Au3AsS3 (R3m)

This crystal was modelled from Tl3AsS3 (R3m) by replacing Tl by Au.

Method
Structure relaxed by r2SCAN in the program VASP. Also run on that structure: the hybrid HSE06@PBE (GPAW) and PBE (GPAW).

Computing times, on virtual CPUs of a shared server
Method | k-points | One run
r2SCAN (VASP) | 6×6×6 | not given
r2SCAN (GPAW) | 6×6×6 | 6.5 min on 2 CPUs
PBE (GPAW) | 6×6×6 | 2.2 min on 2 CPUs
rSCAN (GPAW) | 6×6×6 | 5.3 min on 2 CPUs
HSE06@PBE (GPAW) | 4×4×4 | 3.5 min on 2 CPUs
One run is the wall time to compute the 7-atom cell from scratch, at fixed geometry with those k-points, plus any analysis of its bands, orbitals and charges, which differs between methods.

The cell's proportions changed by 47% as it relaxed. A machine-learned potential finds that this structure, once disturbed, distorts and gains at least 117 meV per atom. The HSE06@PBE k-mesh misses a band edge, which was reached by a step of 0.18 eV along the r2SCAN bands. The formation energy's elemental references include the S8 molecule. In r2SCAN, the conduction edge lies off the points of symmetry and was only roughly located, which at times puts the electron mass 10% or more off.

Structure
data_Au3AsS3
_symmetry_space_group_name_H-M 'R3m'
_symmetry_Int_Tables_number 160
_cell_length_a 10.22
_cell_length_b 10.22
_cell_length_c 5.109
_cell_angle_alpha 90
_cell_angle_beta 90
_cell_angle_gamma 120
loop_
_atom_site_label
_atom_site_fract_x
_atom_site_fract_y
_atom_site_fract_z
S1 0.1189 0.2378 0.3135
As1 0 0 0.4541
Au1 0.4763 0.2381 0.1935

Stability
At 0 K, r2SCAN finds it unstable, with imaginary vibration at the zone centre (down to 81i cm⁻¹). In r2SCAN it is unstable against its elements.

Properties
Property | Method and value
Band gap (eV) | r2SCAN gives 0.74, HSE06@PBE gives 1.35, PBE gives 0.46
Formation energy (eV/atom) | r2SCAN gives 0.264
Volume per atom (Å³) | r2SCAN gives 22.01
Harmonic-mean electron mass (m_e) | r2SCAN gives 0.266
Harmonic-mean hole mass (m_e) | r2SCAN gives 1.33
Highest TO phonon at Γ (cm⁻¹) | r2SCAN gives 351

In r2SCAN the gap is indirect; the valence edge is mainly S p; the conduction edge is mainly S p and As s. The machine-learned potential PET-OMat-S has no result, as it relaxes the crystal to another structure.